Relaxed structures: GeSiCSn

In GeSiCSn, every Si atom was replaced by Ti, Nb, Hf or Pb. Each began in the structure of GeSiCSn, and the atoms and the lattice relaxed within its symmetry.

GeSiCSn (P3m1), relaxed in r2SCAN (VASP):
{"group": "P3m1", "cell": {"a": 3.715, "c": 6.183}, "sites": [["C", "1b", "1/3", "2/3", 0.6505], ["Ge", "1c", "2/3", "1/3", 0.1077], ["Si", "1b", "1/3", "2/3", 0.9587], ["Sn", "1c", "2/3", "1/3", 0.5331]]}

GeTiCSn (P3m1), unstable to distortion according to a learned potential, relaxed in r2SCAN (VASP):
{"group": "P3m1", "cell": {"a": 3.414, "c": 7.367}, "sites": [["C", "1b", "1/3", "2/3", 0.6425], ["Ge", "1c", "2/3", "1/3", 0.1659], ["Sn", "1c", "2/3", "1/3", 0.5312], ["Ti", "1b", "1/3", "2/3", 0.9105]]}

GeTiCSn (P3m1), unstable to distortion according to a learned potential, relaxed in PBE (GPAW):
{"group": "P3m1", "cell": {"a": 3.424, "c": 7.439}, "sites": [["C", "1b", "1/3", "2/3", 0.6439], ["Ge", "1c", "2/3", "1/3", 0.1651], ["Sn", "1c", "2/3", "1/3", 0.5318], ["Ti", "1b", "1/3", "2/3", 0.9092]]}

GeNbCSn (P3m1), unstable to distortion according to a learned potential, relaxed in r2SCAN (VASP):
{"group": "P3m1", "cell": {"a": 3.384, "c": 7.494}, "sites": [["C", "1b", "1/3", "2/3", 0.642], ["Ge", "1c", "2/3", "1/3", 0.1682], ["Nb", "1b", "1/3", "2/3", 0.9137], ["Sn", "1c", "2/3", "1/3", 0.5262]]}

GeNbCSn (P3m1), unstable to distortion according to a learned potential, relaxed in PBE (GPAW):
{"group": "P3m1", "cell": {"a": 3.388, "c": 7.57}, "sites": [["C", "1b", "1/3", "2/3", 0.6442], ["Ge", "1c", "2/3", "1/3", 0.1669], ["Nb", "1b", "1/3", "2/3", 0.9124], ["Sn", "1c", "2/3", "1/3", 0.5264]]}

GeHfCSn (P3m1), unstable to distortion according to a learned potential, relaxed in r2SCAN (VASP):
{"group": "P3m1", "cell": {"a": 3.417, "c": 7.73}, "sites": [["C", "1b", "1/3", "2/3", 0.634], ["Ge", "1c", "2/3", "1/3", 0.1814], ["Hf", "1b", "1/3", "2/3", 0.906], ["Sn", "1c", "2/3", "1/3", 0.5285]]}

GeHfCSn (P3m1), unstable to distortion according to a learned potential, relaxed in PBE (GPAW):
{"group": "P3m1", "cell": {"a": 3.433, "c": 7.816}, "sites": [["C", "1b", "1/3", "2/3", 0.6342], ["Ge", "1c", "2/3", "1/3", 0.1813], ["Hf", "1b", "1/3", "2/3", 0.9053], ["Sn", "1c", "2/3", "1/3", 0.5292]]}

GePbCSn (P3m1), unstable to distortion according to a learned potential, relaxed in r2SCAN (VASP):
{"group": "P3m1", "cell": {"a": 3.467, "c": 8.781}, "sites": [["C", "1b", "1/3", "2/3", 0.6172], ["Ge", "1c", "2/3", "1/3", 0.2155], ["Pb", "1b", "1/3", "2/3", 0.8861], ["Sn", "1c", "2/3", "1/3", 0.5312]]}

GeTiCSn (P3m1), held on the lattice of GeSiCSn, relaxed in r2SCAN (VASP):
{"group": "P3m1", "cell": {"a": 3.715, "c": 6.182}, "sites": [["C", "1b", "1/3", "2/3", 0.6297], ["Ge", "1c", "2/3", "1/3", 0.1303], ["Sn", "1c", "2/3", "1/3", 0.5416], ["Ti", "1b", "1/3", "2/3", 0.9484]]}

GeTiCSn (P3m1), held on the lattice of GeSiCSn, relaxed in PBE (GPAW):
{"group": "P3m1", "cell": {"a": 3.75, "c": 6.243}, "sites": [["C", "1b", "1/3", "2/3", 0.6296], ["Ge", "1c", "2/3", "1/3", 0.1301], ["Sn", "1c", "2/3", "1/3", 0.5442], ["Ti", "1b", "1/3", "2/3", 0.9462]]}
